Tetragonal Sr2HgSn from first principles

This crystal was built from Sr2HgSn (Fm-3m) by rearranging the Sn and Hg atoms into a pattern of space group P4/mmm.

How was it computed?
r2SCAN: meta-GGA DFT (VASP), gave the structure
HSE06: hybrid DFT (VASP), at the r2SCAN geometry
PBEsol: plane-wave DFT (GPAW), relaxed for itself
PET-MAD-S 1.6: machine-learned potential, relaxed for itself

Computing times, on virtual CPUs of a shared Intel Xeon server
Method | k-points | One run
r2SCAN (VASP) | 7×7×9 | not given
r2SCAN (GPAW) | 7×7×9 | 4.5 min on 2 CPUs
PBEsol (GPAW) | 7×7×9 | 1.7 min on 2 CPUs
TPSS (VASP) | 7×7×9 | not given
MS-PBEl (VASP) | 7×7×9 | not given
HSE06 (VASP) | 6×6×8 | not given
PET-MAD-S 1.6 | n/a | under 1 s on 1 CPU
One run is the wall time to compute the 4-atom cell from scratch, at fixed geometry with those k-points, plus any analysis of its bands, orbitals and charges, which differs between methods. HSE06 (VASP) takes its exact exchange from every second k-point along each axis.

HSE06 tends to make a metal's bands too wide and its moments too large, so a GGA is often nearer to measurement. The density of states is a broadened average over interpolated bands, and can be 20% or more from the value at the Fermi level itself.

Where are the atoms?
The crystal is tetragonal (P4/mmm). Its primitive cell in POSCAR format:
Sr2HgSn
1.0
0 4.0213 4.0213
0 4.0213 -4.0213
-4.0202 0 0
Sr Sn Hg
2 1 1
Direct
0.5 0 0.5
0 0.5 0.5
0 0 0
0.5 0.5 0

What does the calculation predict?
Property | Method and value
Formation energy (eV/atom) | r2SCAN gives −0.686, PBEsol gives −0.640, PET-MAD-S 1.6 gives −0.744
Volume per atom (Å³) | r2SCAN gives 32.51, PBEsol gives 31.28, PET-MAD-S 1.6 gives 31.84
Bulk modulus (GPa) | PET-MAD-S 1.6 gives 40
Density of states within 0.4 eV of E_F (states/eV per atom) | r2SCAN gives 0.42, HSE06 gives 0.31, PBEsol gives 0.48

It has no band gap in r2SCAN, and the states at the Fermi level are mainly Sn p, Hg p and Sr d. It has none in HSE06 either.

What is known of its stability?
At 0 K, PET-MAD-S 1.6 finds no imaginary vibration in a supercell of 64 atoms.